AgRh3NiPt4 (Fmm2)

This crystal was derived from Rh4Pt5 (I4/mmm) by replacing 25% of the Rh by Ag in an ordered pattern, then replacing 20% of the Pt by Ni in an ordered pattern.

How was it computed?
Our DFT code relaxed the cell in r2SCAN, with our DFT code's soft PAW datasets, plane waves to 500 eV, Gaussian smearing of 0.1 eV. A copy was also relaxed with the hybrid HSE06 (our DFT code).

Computing times, on virtual CPUs of a shared AMD EPYC server
Method | k-points | One run
r2SCAN (our DFT code) | 8×8×8 | 4.4 min on 2 CPUs
r2SCAN (VASP) | 8×8×8 | not given
r2SCAN+rVV10 (our DFT code) | 8×8×8 | 3.3 min on 2 CPUs
HSE06 (our DFT code) | 8×8×8 | 5 min on 16 CPUs
PBEsol+DMFT (w2dynamics) | 10×10×10 | not given
One run is the wall time to compute the 9-atom cell from scratch, at fixed geometry with those k-points, plus any analysis of its bands, orbitals and charges, which differs between methods. DMFT's k-points and times are for primitive cells, which can have fewer atoms, and one run covers its bands and all the iterations of its loop.

r2SCAN tends to overstate a metal's moments. HSE06 tends to make a metal's bands too wide and its moments too large, so a GGA is often nearer to measurement. The density of states is a broadened average over interpolated bands, and can be 20% or more from the value at the Fermi level itself. Bulk AgRh3NiPt4 was computed with parallel spins. At its relaxed geometry under PBEsol, the lower of two antiparallel starts ends within 15 meV per magnetic atom, so the true order is left open. That test may not hold for r2SCAN, which finds much larger moments.

What does the calculation predict?
Method | Formation energy (eV/atom) | Spin moment per atom (μB) | Volume per atom (Å³) | Density of states within 0.4 eV of E_F (states/eV per atom)
r2SCAN | 0.036 | 0.61 | 14.63 | 1.08
HSE06 | n/a | 0.79 | n/a | 0.52

It has no band gap in r2SCAN, and the states at the Fermi level are mainly Rh d and Pt d. It has none in HSE06 either. PBEsol in our DFT code disagrees on the spin moment per atom, giving 0.28 μB. Dynamical mean-field theory (PBEsol+DMFT in w2dynamics; U = 8.5 eV and J = 0.93 eV on Ni d; U = 4.5 eV and J = 0.67 eV on Rh d) describes the paramagnet at 600 K. Such results depend on U and J. The paramagnet is a Fermi liquid. It has a mass enhancement of 1.3 and no large unscreened d moment.

What is known of its stability?
At 0 K, the machine-learned potential PET-OMat-S finds no imaginary vibration in a supercell of 72 atoms. In r2SCAN it is unstable against its elements.

Where are the atoms?
The crystal is orthorhombic (Fmm2). Its primitive cell in POSCAR format:
AgRh3NiPt4
1.0
-4.1465 4.1465 1.9356
4.1465 -4.1465 1.9356
4.1012 4.1012 -1.9356
Ag Rh Ni Pt
1 3 1 4
Direct
0.3384 0.3384 0.6768
0.6546 0.6546 0.3092
0.3337 0.6707 0.0044
0.6707 0.3337 0.0044
0.0063 0.0063 0.0126
0.9992 0.3251 0.3243
0.0028 0.6692 0.672
0.3251 0.9992 0.3243
0.6692 0.0028 0.672